Relaxed structures: WMo

The outermost plane of W on both faces of a (111) film of WMo was replaced by Nb, Ru or Ta. The film has 8 atoms in its cell. They relaxed, at the in-plane lattice that an earlier step gave it.

A (111) film of WMo, about 7 Å thick, relaxed in PBEsol:
8
Lattice="4.4447 0 0 -2.2224 3.8492 0 0 0 19.3509" pbc="T T F"
W 0 2.566 6.756
Mo 0 0 7.465
Mo 2.222 1.283 8.14
W 0 2.566 9.25
W 0 0 10.101
Mo 2.222 1.283 11.211
Mo 0 2.566 11.886
W 0 0 12.595

A (111) film of WMo, about 7 Å thick, with Nb for the outermost W, relaxed in PBEsol:
8
Lattice="4.4447 0 0 -2.2224 3.8492 0 0 0 18.8378" pbc="T T F"
Nb 0 2.566 6.358
Mo 0 0 7.251
Mo 2.222 1.283 7.94
W 0 2.566 8.992
W 0 0 9.846
Mo 2.222 1.283 10.898
Mo 0 2.566 11.587
Nb 0 0 12.48

A (111) film of WMo, about 7 Å thick, with Ru for the outermost W, relaxed in PBEsol:
8
Lattice="4.4447 0 0 -2.2224 3.8492 0 0 0 18.8378" pbc="T T F"
Ru 0 2.566 6.542
Mo 0 0 7.191
Mo 2.222 1.283 8.024
W 0 2.566 8.983
W 0 0 9.855
Mo 2.222 1.283 10.814
Mo 0 2.566 11.647
Ru 0 0 12.296

A (111) film of WMo, about 7 Å thick, with Ta for the outermost W, relaxed in PBEsol:
8
Lattice="4.4447 0 0 -2.2224 3.8492 0 0 0 18.8378" pbc="T T F"
Ta 0 2.566 6.384
Mo 0 0 7.241
Mo 2.222 1.283 7.9
W 0 2.566 9.011
W 0 0 9.826
Mo 2.222 1.283 10.938
Mo 0 2.566 11.597
Ta 0 0 12.454
